CuAuNiSn2 (P3m1)

This crystal was derived from PdAuNiSn2 (P3m1; itself made from Pd2AuSn2 by substitution) by replacing Pd by Cu.

Method
VASP relaxed the cell in r2SCAN, with PBE PAW potentials (Ni, Cu, Sn_d, Au), a 500 eV cutoff, Gaussian smearing of 0.1 eV. A copy was also relaxed with PBEsol (VASP) and the machine-learned potential PET-OMat-S.

Computing times, on virtual CPUs of a shared AMD EPYC server
Method | k-points | One run
r2SCAN (VASP) | 9×9×6 | not given
r2SCAN (GPAW) | 9×9×6 | 1.7 min on 8 CPUs
PBEsol (VASP) | 9×9×6 | not given
LAK (VASP) | 9×9×6 | not given
PET-OMat-S | n/a | under 1 s on 1 CPU
One run is the wall time to compute the 5-atom cell from scratch, at fixed geometry with those k-points, plus any analysis of its bands, orbitals and charges, which differs between methods.

The properties listed below are for a state with no moment on Ni. The density of states is a broadened average over interpolated bands, and can be 20% or more from the value at the Fermi level itself.

Structure
The crystal is trigonal (P3m1). Its primitive cell in JSON:
{"lattice_angstrom": [[4.3337, 0.0, 0.0], [-2.1669, 3.7531, 0.0], [0.0, 0.0, 5.4068]], "species": ["Ni", "Cu", "Sn", "Sn", "Au"], "fractional": [[0.6667, 0.3333, 0.5115], [0.0, 0.0, 0.7849], [0.0, 0.0, 0.2759], [0.3333, 0.6667, 0.6638], [0.6667, 0.3333, 0.0138]]}

Properties
Formation energy (eV/atom): r2SCAN gives −0.047, PBEsol gives −0.126, PET-OMat-S gives −0.098
Volume per atom (Å³): r2SCAN gives 17.59, PBEsol gives 17.30, PET-OMat-S gives 18.08
Bulk modulus (GPa): PET-OMat-S gives 97
Density of states within 0.4 eV of E_F (states/eV per atom): r2SCAN gives 0.33, PBEsol gives 0.36

It has no band gap in r2SCAN.

Stability
At 0 K, PET-OMat-S finds no imaginary vibration in a supercell of 40 atoms.